Crystal record: Sc4SeSTe4 (Pm)

Sc4SeSTe4 was modelled from Sb2SeTe2 (P2/m; itself made from Sb2Te3 by substitution) by replacing 50% of the Se by S in an ordered pattern, then replacing Sb by Sc.

Structure relaxed by HSE06+D3 in the program VASP. Relaxed separately: r2SCAN+D3(BJ) (VASP) and the machine-learned potential PET-OMAD-S+D3(BJ).

Computing times, on virtual CPUs of a shared Intel Xeon server
Method | k-points | One run
HSE06+D3 (VASP) | 3×5×2 | 13 min on 16 CPUs
r2SCAN+D3(BJ) (VASP) | 3×6×2 | 5 min on 1 CPU
OFR2 (VASP) | 3×6×2 | 2.7 min on 1 CPU
r2SCAN+rVV10 (VASP) | 3×6×2 | 7.2 min on 1 CPU
sX-LDA (VASP) | 2×3×1 | 6.1 min on 2 CPUs
PET-OMAD-S+D3(BJ) | n/a | under 1 s on 1 CPU
One run is the wall time to compute the 10-atom cell from scratch, at fixed geometry with those k-points, plus any analysis of its bands, orbitals and charges, which differs between methods. Semilocal runs correct the energies, forces and stresses of HSE06+D3 (VASP) for a coarse k-mesh, and a single run's time leaves them out.

Spin-orbit coupling is left out of the properties listed below, though the crystal holds Te. The formation energy's elemental references include the S8 molecule. HSE06+D3 (VASP): In tests on layered crystals, this functional mostly had a layer's own lattice within 1%, but put the layers 2 to 3% too far apart. The HSE06+D3 k-mesh is coarse, which can put its gap about 0.05 eV off.

The crystal is monoclinic (Pm). Its primitive cell in POSCAR format:
Sc4SeSTe4
1.0
6.9535 0 0.1663
0 4.0258 0
-2.1031 0 10.0449
S Se Sc Te
1 1 4 4
Direct
0.7481 0 0.2998
0.2479 0 0.6866
0.6111 0 0.8084
0.3963 0 0.1945
0.119 0.5 0.8085
0.876 0.5 0.198
0.0007 0 0.003
0.2603 0.5 0.3477
0.7405 0.5 0.653
0.5002 0.5 0.0005

Property | HSE06+D3 | r2SCAN+D3(BJ) | PET-OMAD-S+D3(BJ)
Band gap (eV) | 1.28 | 0.86 | n/a
Formation energy (eV/atom) | n/a | −1.601 | −1.390
Volume per atom (Å³) | 28.26 | 27.83 | 25.06
Bulk modulus (GPa) | n/a | n/a | 40
Harmonic-mean electron mass (m_e) | 0.477 | 0.515 | n/a
Harmonic-mean hole mass (m_e) | 0.28 | 0.28 | n/a

In HSE06+D3 the gap is indirect; the valence edge is mainly Te p. Rev-vdW-DF2 in the program VASP disagrees on the band gap, giving 0.47 eV.

At 0 K, PET-OMAD-S+D3(BJ) finds no imaginary vibration in a supercell of 80 atoms.